Relaxed structures: Li2Co3NbO8

A uniaxial stress strained Li2Co3NbO8 along [1-100]. Positive strain is tensile. Indices refer to the conventional cell of the ordered crystal (R-3m). On the cubic axes of the simpler crystal in which Co and Nb aren't told apart, [1-100] is of the type <211>. The atoms and the rest of the lattice relaxed, so that the only stress is the imposed one.

Li2Co3NbO8 (R-3m), relaxed in PBE (VASP):
{"group": "R-3m", "cell": {"a": 5.836, "c": 14.029}, "sites": [["Co", "9e", 0, 0.5, 0], ["Li", "6c", 0, 0, 0.1222], ["Nb", "3b", 0, 0, 0.5], ["O", "6c", 0, 0, 0.266], ["O", "18h", 0.0252, 0.5126, 0.2567]]}

Li2Co3NbO8 (R-3m), -1% uniaxial strain along [1-100], relaxed in PBE (VASP):
{"group": "C2/m", "cell": {"a": 9.94, "b": 5.857, "c": 5.761, "beta": 125.01}, "sites": [["Co", "2b", 0, 0.5, 0], ["Co", "4f", 0.25, 0.25, 0.5], ["Li", "4i", 0.1215, 0, 0.8751], ["Nb", "2d", 0, 0.5, 0.5], ["O", "4i", 0.2349, 0.5, 0.2678], ["O", "4i", 0.2455, 0.5, 0.7193], ["O", "8j", 0.0118, 0.2698, 0.2547]]}

Li2Co3NbO8 (R-3m), -2% uniaxial strain along [1-100], relaxed in PBE (VASP):
{"group": "C2/m", "cell": {"a": 9.905, "b": 5.879, "c": 5.759, "beta": 125.34}, "sites": [["Co", "2b", 0, 0.5, 0], ["Co", "4e", 0.25, 0.25, 0], ["Li", "4i", 0.1207, 0, 0.3689], ["Nb", "2d", 0, 0.5, 0.5], ["O", "4i", 0.2359, 0.5, 0.2021], ["O", "4i", 0.247, 0.5, 0.7736], ["O", "8j", 0.0106, 0.2707, 0.7677]]}

Li2Co3NbO8 (R-3m), -3% uniaxial strain along [1-100], relaxed in PBE (VASP):
{"group": "C2/m", "cell": {"a": 9.805, "b": 5.902, "c": 5.758, "beta": 125.14}, "sites": [["Co", "2b", 0, 0.5, 0], ["Co", "4e", 0.25, 0.25, 0], ["Li", "4i", 0.1198, 0, 0.3699], ["Nb", "2d", 0, 0.5, 0.5], ["O", "4i", 0.237, 0.5, 0.2022], ["O", "4i", 0.2484, 0.5, 0.7754], ["O", "8j", 0.0093, 0.2717, 0.7665]]}

Li2Co3NbO8 (R-3m), -3% uniaxial strain along [1-100], other dimensions held, relaxed in PBE (VASP):
{"group": "C2/m", "cell": {"a": 9.804, "b": 5.836, "c": 5.705, "beta": 124.95}, "sites": [["Co", "2b", 0, 0.5, 0], ["Co", "4e", 0.25, 0.25, 0], ["Li", "4i", 0.121, 0, 0.3713], ["Nb", "2d", 0, 0.5, 0.5], ["O", "4i", 0.2363, 0.5, 0.2042], ["O", "4i", 0.2477, 0.5, 0.7726], ["O", "8j", 0.0103, 0.2685, 0.7681]]}
